Relaxed structures: Ag3AsS4

Hydrostatic pressure was applied to Ag3AsS4. The atoms and the lattice relaxed at each pressure.

Ag3AsS4 (Pmn21), at 0.5 GPa, relaxed in HSE06 (VASP):
{"group": "Pmn2_1", "cell": {"a": 7.87, "b": 6.972, "c": 6.636}, "sites": [["Ag", "2a", 0, 0.8546, 0.0161], ["Ag", "4b", 0.2387, 0.6857, 0.5431], ["As", "2a", 0, 0.1833, 0.5262], ["S", "2a", 0, 0.1865, 0.8534], ["S", "2a", 0, 0.8938, 0.4041], ["S", "4b", 0.227, 0.3342, 0.4216]]}

Ag3AsS4 (Pmn21), at 0.5 GPa, relaxed in PBEsol (VASP):
{"group": "Pmn2_1", "cell": {"a": 7.71, "b": 6.857, "c": 6.525}, "sites": [["Ag", "2a", 0, 0.8528, 0.0118], ["Ag", "4b", 0.2364, 0.6857, 0.5455], ["As", "2a", 0, 0.1814, 0.5268], ["S", "2a", 0, 0.1869, 0.8645], ["S", "2a", 0, 0.8844, 0.3959], ["S", "4b", 0.2345, 0.3398, 0.4196]]}

Ag3AsS4 (Pmn21), at 0.5 GPa, relaxed in r2SCAN (VASP):
{"group": "Pmn2_1", "cell": {"a": 7.728, "b": 7.048, "c": 6.487}, "sites": [["Ag", "2a", 0, 0.8398, 0.9716], ["Ag", "4b", 0.2145, 0.7055, 0.5554], ["As", "2a", 0, 0.1946, 0.5328], ["S", "2a", 0, 0.1864, 0.8693], ["S", "2a", 0, 0.9167, 0.3812], ["S", "4b", 0.2286, 0.3554, 0.4317]]}

Ag3AsS4 (Pmn21), at 1 GPa, relaxed in HSE06 (VASP):
{"group": "Pmn2_1", "cell": {"a": 7.834, "b": 6.956, "c": 6.616}, "sites": [["Ag", "2a", 0, 0.8542, 0.0144], ["Ag", "4b", 0.2374, 0.6868, 0.544], ["As", "2a", 0, 0.1842, 0.5263], ["S", "2a", 0, 0.1868, 0.8541], ["S", "2a", 0, 0.8949, 0.4025], ["S", "4b", 0.2276, 0.3358, 0.4219]]}

Ag3AsS4 (Pmn21), at 1 GPa, relaxed in PBEsol (VASP):
{"group": "Pmn2_1", "cell": {"a": 7.663, "b": 6.867, "c": 6.486}, "sites": [["Ag", "2a", 0, 0.8514, 0.0015], ["Ag", "4b", 0.2304, 0.6901, 0.5484], ["As", "2a", 0, 0.1838, 0.5282], ["S", "2a", 0, 0.1892, 0.8677], ["S", "2a", 0, 0.8904, 0.3899], ["S", "4b", 0.2346, 0.3444, 0.4225]]}

Ag3AsS4 (Pmn21), at 1 GPa, relaxed in r2SCAN (VASP):
{"group": "Pmn2_1", "cell": {"a": 7.69, "b": 7.049, "c": 6.445}, "sites": [["Ag", "2a", 0, 0.8382, 0.9652], ["Ag", "4b", 0.2109, 0.7086, 0.5568], ["As", "2a", 0, 0.1969, 0.5338], ["S", "2a", 0, 0.1859, 0.872], ["S", "2a", 0, 0.921, 0.3777], ["S", "4b", 0.229, 0.3587, 0.4335]]}

Ag3AsS4 (Pmn21), at 1.5 GPa, relaxed in HSE06 (VASP):
{"group": "Pmn2_1", "cell": {"a": 7.799, "b": 6.94, "c": 6.6}, "sites": [["Ag", "2a", 0, 0.8538, 0.0123], ["Ag", "4b", 0.2362, 0.6883, 0.5451], ["As", "2a", 0, 0.1851, 0.5265], ["S", "2a", 0, 0.1871, 0.8546], ["S", "2a", 0, 0.8962, 0.4006], ["S", "4b", 0.2281, 0.3375, 0.4224]]}

Ag3AsS4 (Pmn21), at 1.5 GPa, relaxed in PBEsol (VASP):
{"group": "Pmn2_1", "cell": {"a": 7.563, "b": 6.971, "c": 6.311}, "sites": [["Ag", "2a", 0, 0.8358, 0.9554], ["Ag", "4b", 0.2076, 0.7089, 0.5574], ["As", "2a", 0, 0.1955, 0.536], ["S", "2a", 0, 0.1847, 0.8848], ["S", "2a", 0, 0.9174, 0.3687], ["S", "4b", 0.2328, 0.3634, 0.4348]]}

Ag3AsS4 (Pmn21), at 1.5 GPa, relaxed in r2SCAN (VASP):
{"group": "Pmn2_1", "cell": {"a": 7.66, "b": 7.043, "c": 6.411}, "sites": [["Ag", "2a", 0, 0.8372, 0.9618], ["Ag", "4b", 0.2088, 0.7106, 0.5574], ["As", "2a", 0, 0.1985, 0.5342], ["S", "2a", 0, 0.1857, 0.8738], ["S", "2a", 0, 0.9236, 0.3752], ["S", "4b", 0.2294, 0.3609, 0.4346]]}

Ag3AsS4 (Pmn21), at 2 GPa, relaxed in HSE06 (VASP):
{"group": "Pmn2_1", "cell": {"a": 7.762, "b": 6.926, "c": 6.581}, "sites": [["Ag", "2a", 0, 0.8534, 0.0102], ["Ag", "4b", 0.2346, 0.6898, 0.5462], ["As", "2a", 0, 0.1861, 0.5265], ["S", "2a", 0, 0.1877, 0.8552], ["S", "2a", 0, 0.8977, 0.3988], ["S", "4b", 0.2287, 0.3393, 0.4229]]}

Ag3AsS4 (Pmn21), at 2 GPa, relaxed in PBEsol (VASP):
{"group": "Pmn2_1", "cell": {"a": 7.538, "b": 6.962, "c": 6.287}, "sites": [["Ag", "2a", 0, 0.8357, 0.9537], ["Ag", "4b", 0.2064, 0.7103, 0.5577], ["As", "2a", 0, 0.1968, 0.5362], ["S", "2a", 0, 0.1849, 0.8859], ["S", "2a", 0, 0.9192, 0.3669], ["S", "4b", 0.2332, 0.365, 0.4355]]}

Ag3AsS4 (Pmn21), at 2 GPa, relaxed in r2SCAN (VASP):
{"group": "Pmn2_1", "cell": {"a": 7.629, "b": 7.037, "c": 6.383}, "sites": [["Ag", "2a", 0, 0.837, 0.9593], ["Ag", "4b", 0.207, 0.712, 0.5579], ["As", "2a", 0, 0.2001, 0.5346], ["S", "2a", 0, 0.1858, 0.8754], ["S", "2a", 0, 0.9261, 0.3732], ["S", "4b", 0.2299, 0.3627, 0.4354]]}
